Crystal record: Bi2N (R-3m)

Bi2N was modelled from Sc2N (R-3m) by replacing Sc by In, then replacing In by Y, then replacing Y by Bi.

Method
The geometry is from rVV10 (our DFT code, 420 eV cutoff) under symmetry constraints. Values from the hybrid HSE06+D3(BJ) (our DFT code) and r2SCAN+D3(BJ) (our DFT code) follow a separate relaxation.

Computing times, on virtual CPUs of a shared AMD EPYC server
Method | k-points | One run
rVV10 (our DFT code) | 15×15×15 | 2.1 min on 1 CPU
r2SCAN+D3(BJ) (our DFT code) | 15×15×15 | 2.4 min on 1 CPU
MVS (VASP) | 15×15×15 | not given
HISS (our DFT code) | 12×12×12 | 64 s on 16 CPUs
HSE06+D3(BJ) (our DFT code) | 12×12×12 | 43 s on 16 CPUs
One run is the wall time to compute the 6-atom cell from scratch, at fixed geometry with those k-points, plus any analysis of its bands, orbitals and charges, which differs between methods.

A machine-learned potential finds that this structure, once disturbed, distorts and gains at least 116 meV per atom. HSE06+D3(BJ) (our DFT code): In tests on layered crystals, this functional made a layer's own lattice about 1% too small, and put the layers about 3% too close. HSE06+D3(BJ) tends to make a metal's bands too wide and its moments too large, so a GGA is often nearer to measurement. The density of states is a broadened average over interpolated bands, and can be 20% or more from the value at the Fermi level itself. The geometry comes from the rVV10 functional, which tends to make lattice constants too large, by up to about 3%.

Structure
The crystal is trigonal (R-3m). Its primitive cell in JSON:
{"lattice_angstrom": [[3.5346, 0.0, 0.0], [-1.7673, -3.0611, 0.0], [0.0, 2.0407, -12.6591]], "species": ["N", "N", "Bi", "Bi", "Bi", "Bi"], "fractional": [[0.0, 0.0, 0.0], [0.5, 0.0, 0.5], [0.8751, 0.7501, 0.6252], [0.1249, 0.2499, 0.3748], [0.7086, 0.4172, 0.1258], [0.2914, 0.5828, 0.8742]]}

Stability
At 0 K, rVV10 finds it unstable, with imaginary vibration at the zone centre (down to 114i cm⁻¹). In rVV10 it is unstable against its elements.

Properties
Method | Formation energy (eV/atom) | Volume per atom (Å³) | Bulk modulus (GPa) | Density of states at E_F (states/eV per atom)
rVV10 | 0.638 | 22.83 | 60 | 0.53
HSE06+D3(BJ) | 0.750 | 20.20 | n/a | 0.42
r2SCAN+D3(BJ) | 0.725 | 21.42 | 66 | 0.47

It has no band gap in rVV10, and the states at the Fermi level are mainly Bi p and N p. It has none in HISS or HSE06+D3(BJ) either.